Relaxed structures: Zr2NbWC4

In Zr2NbWC4, a fraction x of the Nb atoms was replaced by Ta. Every composition used one cell of 16 atoms with 2 of these sites, and the atoms and the lattice relaxed.

Zr2NbWC4 (P-1), relaxed in PBEsol (VASP):
{"group": "P-1", "cell": {"a": 3.187, "b": 5.518, "c": 5.556, "alpha": 99.52, "beta": 106.65, "gamma": 90.01}, "sites": [["C", "2i", 0.1183, 0.8685, 0.2364], ["C", "2i", 0.383, 0.6233, 0.7664], ["Nb", "1d", 0.5, 0, 0], ["W", "1c", 0, 0.5, 0], ["Zr", "2i", 0.2485, 0.2497, 0.4969]]}

Zr2TaWC4 (P-1), relaxed in PBEsol (VASP):
{"group": "P-1", "cell": {"a": 3.187, "b": 5.519, "c": 5.552, "alpha": 99.52, "beta": 106.67, "gamma": 90.02}, "sites": [["C", "2i", 0.1176, 0.8701, 0.235], ["C", "2i", 0.3832, 0.6248, 0.7667], ["Ta", "1d", 0.5, 0, 0], ["W", "1c", 0, 0.5, 0], ["Zr", "2i", 0.2491, 0.2503, 0.4983]]}
